Crystal record: Rh4Ga3Ge (R3)

Rh4Ga3Ge was built from Co4Ga3Ge (R3) by replacing Co by Rh.

We optimised the atoms and lattice with plane-wave PBEsol in our DFT code, keeping the symmetry. We then ran the hybrid HSE06 (our DFT code) on the result. For comparison we relaxed it with the machine-learned potential MACE-MPA-0.

Computing times, on virtual CPUs of a shared AMD EPYC server
Method | k-points | One run
PBEsol (our DFT code) | 9×9×9 | 86 s on 1 CPU
r2SCAN (GPAW) | 9×9×9 | not given
HSE06 (our DFT code) | 7×7×7 | 73 s on 6 CPUs
MACE-MPA-0 | n/a | under 1 s on 1 CPU
One run is the wall time to compute the 8-atom cell from scratch, at fixed geometry with those k-points, plus any analysis of its bands, orbitals and charges, which differs between methods.

HSE06 tends to make a metal's bands too wide and its moments too large, so a GGA is often nearer to measurement. The density of states is a broadened average over interpolated bands, and can be 20% or more from the value at the Fermi level itself.

The crystal is trigonal (R3). Its primitive cell in POSCAR format:
Rh4Ga3Ge
1.0
3.414 1.971 2.7552
-3.414 1.971 2.7552
0 -3.9421 2.7552
Rh Ga Ge
4 3 1
Direct
0.0028 0.0028 0.0028
0.5103 0.7202 0.2244
0.2244 0.5103 0.7202
0.7202 0.2244 0.5103
0.0251 0.5169 0.2042
0.2042 0.0251 0.5169
0.5169 0.2042 0.0251
0.7047 0.7047 0.7047

At 0 K, MACE-MPA-0 finds no imaginary vibration in a supercell of 64 atoms.

Method | Formation energy (eV/atom) | Volume per atom (Å³) | Bulk modulus (GPa) | Density of states at E_F (states/eV per atom)
PBEsol | −0.633 | 13.90 | n/a | 0.56
HSE06 | n/a | n/a | n/a | 0.45
MACE-MPA-0 | −0.648 | 14.49 | 159 | n/a

It has no band gap in PBEsol, and the states at the Fermi level are mainly Rh d. It has none in HSE06 either.